Relaxed structures: CsCdBr3

One point defect at a time was put into CsCdBr3: Cd vacancy; Cd interstitial. The perfect cell has 30 atoms. Its lattice was held, and the atoms relaxed.

CsCdBr3 (P63/mmc), relaxed in r2SCAN:
{"group": "P6_3/mmc", "cell": {"a": 7.761, "c": 6.763}, "sites": [["Br", "6h", 0.1649, 0.3299, 0.25], ["Cd", "2a", 0, 0, 0], ["Cs", "2d", "1/3", "2/3", 0.75]]}

A neutral Cd vacancy in CsCdBr3 (P63/mmc), 30-atom cell, spin-polarized, relaxed in r2SCAN:
{"group": "R-3", "cell": {"a": 13.443, "c": 20.29}, "sites": [["Br", "18f", 0.0018, 0.8278, 0.4121], ["Br", "18f", 0.0018, 0.1637, 0.2522], ["Br", "18f", 0.0023, 0.165, 0.9159], ["Cd", "3a", 0, 0, 0], ["Cd", "6c", 0, 0, 0.169], ["Cd", "6c", 0, 0, 0.3455], ["Cs", "18f", 0.0004, 0.3263, 0.4179]]}

A neutral Cd vacancy in CsCdBr3 (P63/mmc), 30-atom cell, spin-polarized, relaxed in PBEsol (doubtful):
{"group": "R-3", "cell": {"a": 13.2, "c": 20.101}, "sites": [["Br", "18f", 0.0015, 0.8238, 0.4103], ["Br", "18f", 0.002, 0.1651, 0.2521], ["Br", "18f", 0.0028, 0.1665, 0.9158], ["Cd", "3a", 0, 0, 0], ["Cd", "6c", 0, 0, 0.1692], ["Cd", "6c", 0, 0, 0.3465], ["Cs", "18f", 0.0015, 0.3249, 0.4175]]}

A neutral Cd interstitial in CsCdBr3 (P63/mmc), 30-atom cell, relaxed in r2SCAN:
31
Lattice="3.8806 -6.7213 -6.7634 -7.7611 0 -6.7634 3.8806 6.7213 -6.7634" pbc="T T T"
Cd -0.063 -0.084 -18.737
Br 1.861 -1.015 -17.03
Cd -0.135 0.262 -15.433
Cs 3.648 -1.996 -13.927
Br 1.812 1.291 -13.875
Br -0.164 -2.029 -13.673
Br -2.058 1.32 -13.703
Cd -0.099 0.141 -11.987
Cs 3.824 2.208 -10.991
Br 2.038 -1.082 -10.692
Br 0.071 2.48 -10.59
Br -3.886 -4.408 -10.54
Cs 0.004 -4.293 -10.423
Br 5.695 -0.869 -10.15
Br -1.64 -0.807 -9.983
Cs -3.632 2.472 -9.767
Br -6.286 -2.048 -9.104
Cd 0.706 0.424 -8.659
Cd 2.754 1.556 -7.251
Cs 3.965 -2.487 -7.175
Br 1.992 -5.782 -7.041
Br 0.259 -2.108 -7.004
Cs -3.571 -2.038 -6.878
Br -5.809 0.98 -6.822
Br -1.601 1.398 -6.847
Br 3.174 4.056 -6.207
Cd 0.033 -0.015 -5.273
Br 2.687 -0.009 -4.955
Br -1.911 -0.999 -3.691
Br 0.145 2.232 -3.471
Cd 0.067 0.046 -1.92

A neutral Cd interstitial in CsCdBr3 (P63/mmc), 30-atom cell, relaxed in PBEsol:
31
Lattice="3.8106 -6.6001 -6.7002 -7.6211 0 -6.7002 3.8106 6.6001 -6.7002" pbc="T T T"
Cd -0.062 -0.069 -18.57
Br 1.856 -0.993 -16.877
Cd -0.126 0.261 -15.295
Cs 3.566 -1.952 -13.812
Br 1.801 1.286 -13.743
Br -0.163 -2.011 -13.553
Br -2.028 1.311 -13.567
Cd -0.082 0.144 -11.881
Cs 3.748 2.167 -10.864
Br 2.026 -1.083 -10.605
Br 0.079 2.46 -10.486
Br -3.82 -4.299 -10.447
Cs 0.001 -4.209 -10.355
Br 5.576 -0.862 -10.056
Br -1.603 -0.787 -9.863
Cs -3.57 2.444 -9.705
Br -6.156 -2.039 -8.972
Cd 0.669 0.39 -8.576
Cd 2.705 1.487 -7.16
Cs 3.881 -2.452 -7.143
Br 1.938 -5.661 -6.986
Br 0.242 -2.11 -6.938
Cs -3.493 -1.983 -6.784
Br -5.681 0.993 -6.754
Br -1.611 1.389 -6.78
Br 3.078 3.974 -6.142
Cd 0.029 -0.013 -5.241
Br 2.654 -0.066 -4.879
Br -1.884 -0.988 -3.655
Br 0.162 2.214 -3.457
Cd 0.077 0.058 -1.909
